Relaxed structures: Li2SiO3

In Li2SiO3, every Si atom was replaced by Ge or Sn. Each began in the structure of Li2SiO3, and the atoms and the lattice relaxed within its symmetry.

Li2SiO3 (Cmc21), relaxed in r2SCAN (VASP):
{"group": "Cmc2_1", "cell": {"a": 9.354, "b": 5.354, "c": 4.654}, "sites": [["Li", "8b", 0.1739, 0.1574, 0.0018], ["O", "4a", 0, 0.384, 0.1488], ["O", "8b", 0.1454, 0.1895, 0.5877], ["Si", "4a", 0, 0.3275, 0.5038]]}

Li2GeO3 (Cmc21), relaxed in r2SCAN (VASP):
{"group": "Cmc2_1", "cell": {"a": 9.583, "b": 5.432, "c": 4.853}, "sites": [["Ge", "4a", 0, 0.3196, 0.5053], ["Li", "8b", 0.1757, 0.1598, 0.9963], ["O", "4a", 0, 0.3645, 0.1336], ["O", "8b", 0.1537, 0.1801, 0.6]]}

Li2SnO3 (Cmc21), relaxed in r2SCAN (VASP):
{"group": "Cmc2_1", "cell": {"a": 9.972, "b": 5.595, "c": 5.106}, "sites": [["Li", "8b", 0.1806, 0.1632, 0.9926], ["O", "4a", 0, 0.3477, 0.1107], ["O", "8b", 0.1659, 0.1609, 0.6161], ["Sn", "4a", 0, 0.3027, 0.5035]]}

Li2GeO3 (Cmc21), held on the lattice of Li2SiO3, relaxed in r2SCAN (VASP):
{"group": "Cmc2_1", "cell": {"a": 9.351, "b": 5.351, "c": 4.656}, "sites": [["Ge", "4a", 0, 0.3162, 0.504], ["Li", "8b", 0.1747, 0.1612, 0.0034], ["O", "4a", 0, 0.3603, 0.1197], ["O", "8b", 0.1565, 0.176, 0.6006]]}

Li2GeO3 (Cmc21), held on the lattice of Li2SiO3, relaxed in PBEsol (VASP):
{"group": "Cmc2_1", "cell": {"a": 9.391, "b": 5.382, "c": 4.666}, "sites": [["Ge", "4a", 0, 0.3167, 0.5049], ["Li", "8b", 0.1745, 0.1608, 0.0041], ["O", "4a", 0, 0.3602, 0.1192], ["O", "8b", 0.1563, 0.1765, 0.5996]]}
